Relaxed structures: Cu3VO4

In Cu3VO4, every Cu atom was replaced by Li or Au. Each began in the structure of Cu3VO4, and the atoms and the lattice relaxed within its symmetry.

Cu3VO4 (I-42m), unstable to distortion according to a learned potential, relaxed in r2SCAN (VASP):
{"group": "I-42m", "cell": {"a": 4.541, "c": 8.944}, "sites": [["Cu", "2a", 0, 0, 0], ["Cu", "4d", 0, 0.5, 0.25], ["O", "8i", 0.2245, 0.2245, 0.6136], ["V", "2b", 0, 0, 0.5]]}

Cu3VO4 (I-42m), unstable to distortion according to a learned potential, relaxed in PBEsol (VASP):
{"group": "I-42m", "cell": {"a": 4.51, "c": 8.889}, "sites": [["Cu", "2a", 0, 0, 0], ["Cu", "4d", 0, 0.5, 0.25], ["O", "8i", 0.2263, 0.2263, 0.6144], ["V", "2b", 0, 0, 0.5]]}

Li3VO4 (I-42m), relaxed in r2SCAN (VASP):
{"group": "I-42m", "cell": {"a": 4.415, "c": 8.618}, "sites": [["Li", "2a", 0, 0, 0], ["Li", "4d", 0, 0.5, 0.25], ["O", "8i", 0.2249, 0.2249, 0.6152], ["V", "2b", 0, 0, 0.5]]}

Au3VO4 (I-42m), unstable to distortion according to a learned potential, relaxed in PBEsol (VASP):
{"group": "I-42m", "cell": {"a": 4.843, "c": 10.193}, "sites": [["Au", "2a", 0, 0, 0], ["Au", "4d", 0, 0.5, 0.25], ["O", "8i", 0.2062, 0.2062, 0.5997], ["V", "2b", 0, 0, 0.5]]}
